Relaxed structures: PtSn

In PtSn, every Pt atom was replaced by Ni or Pd. Each began in the structure of PtSn, and the atoms and the lattice relaxed within its symmetry.

PtSn (P63/mmc), relaxed in BLYP (SIESTA):
{"group": "P6_3/mmc", "cell": {"a": 4.303, "c": 5.618}, "sites": [["Pt", "2a", 0, 0, 0], ["Sn", "2c", "1/3", "2/3", 0.25]]}

NiSn (P63/mmc), relaxed in SOGGA (VASP):
{"group": "P6_3/mmc", "cell": {"a": 3.914, "c": 4.998}, "sites": [["Ni", "2a", 0, 0, 0], ["Sn", "2c", "1/3", "2/3", 0.25]]}

NiSn (P63/mmc), relaxed in rSCAN (GPAW):
{"group": "P6_3/mmc", "cell": {"a": 3.939, "c": 5.041}, "sites": [["Ni", "2a", 0, 0, 0], ["Sn", "2c", "1/3", "2/3", 0.25]]}

NiSn (P63/mmc), relaxed in BLYP (SIESTA):
{"group": "P6_3/mmc", "cell": {"a": 4.082, "c": 5.174}, "sites": [["Ni", "2a", 0, 0, 0], ["Sn", "2c", "1/3", "2/3", 0.25]]}

PdSn (P63/mmc), relaxed in AM05 (VASP):
{"group": "P6_3/mmc", "cell": {"a": 4.069, "c": 5.499}, "sites": [["Pd", "2a", 0, 0, 0], ["Sn", "2c", "1/3", "2/3", 0.25]]}

PdSn (P63/mmc), relaxed in rSCAN (GPAW):
{"group": "P6_3/mmc", "cell": {"a": 4.079, "c": 5.592}, "sites": [["Pd", "2a", 0, 0, 0], ["Sn", "2c", "1/3", "2/3", 0.25]]}

PdSn (P63/mmc), relaxed in HISS (our DFT code):
{"group": "P6_3/mmc", "cell": {"a": 4.06, "c": 5.564}, "sites": [["Pd", "2a", 0, 0, 0], ["Sn", "2c", "1/3", "2/3", 0.25]]}

PdSn (P63/mmc), relaxed in BLYP (SIESTA):
{"group": "P6_3/mmc", "cell": {"a": 4.243, "c": 5.782}, "sites": [["Pd", "2a", 0, 0, 0], ["Sn", "2c", "1/3", "2/3", 0.25]]}

NiSn (P63/mmc), held on the lattice of PtSn, spin-polarized, relaxed in r2SCAN (our DFT code):
{"group": "P6_3/mmc", "cell": {"a": 4.137, "c": 5.478}, "sites": [["Ni", "2a", 0, 0, 0], ["Sn", "2c", "1/3", "2/3", 0.25]]}

NiSn (P63/mmc), held on the lattice of PtSn, spin-polarized, relaxed in PBEsol (our DFT code):
{"group": "P6_3/mmc", "cell": {"a": 4.124, "c": 5.442}, "sites": [["Ni", "2a", 0, 0, 0], ["Sn", "2c", "1/3", "2/3", 0.25]]}

NiSn (P63/mmc), held on the lattice of PtSn, spin-polarized, relaxed in SOGGA (VASP):
{"group": "P6_3/mmc", "cell": {"a": 4.108, "c": 5.42}, "sites": [["Ni", "2a", 0, 0, 0], ["Sn", "2c", "1/3", "2/3", 0.25]]}

NiSn (P63/mmc), held on the lattice of PtSn, spin-polarized, relaxed in rSCAN (GPAW):
{"group": "P6_3/mmc", "cell": {"a": 4.136, "c": 5.485}, "sites": [["Ni", "2a", 0, 0, 0], ["Sn", "2c", "1/3", "2/3", 0.25]]}

NiSn (P63/mmc), held on the lattice of PtSn, spin-polarized, relaxed in HISS (our DFT code):
{"group": "P6_3/mmc", "cell": {"a": 4.105, "c": 5.458}, "sites": [["Ni", "2a", 0, 0, 0], ["Sn", "2c", "1/3", "2/3", 0.25]]}

NiSn (P63/mmc), held on the lattice of PtSn, spin-polarized, relaxed in HSE06 (our DFT code):
{"group": "P6_3/mmc", "cell": {"a": 4.126, "c": 5.469}, "sites": [["Ni", "2a", 0, 0, 0], ["Sn", "2c", "1/3", "2/3", 0.25]]}

NiSn (P63/mmc), held on the lattice of PtSn, spin-polarized, relaxed in BLYP (SIESTA):
{"group": "P6_3/mmc", "cell": {"a": 4.303, "c": 5.618}, "sites": [["Ni", "2a", 0, 0, 0], ["Sn", "2c", "1/3", "2/3", 0.25]]}
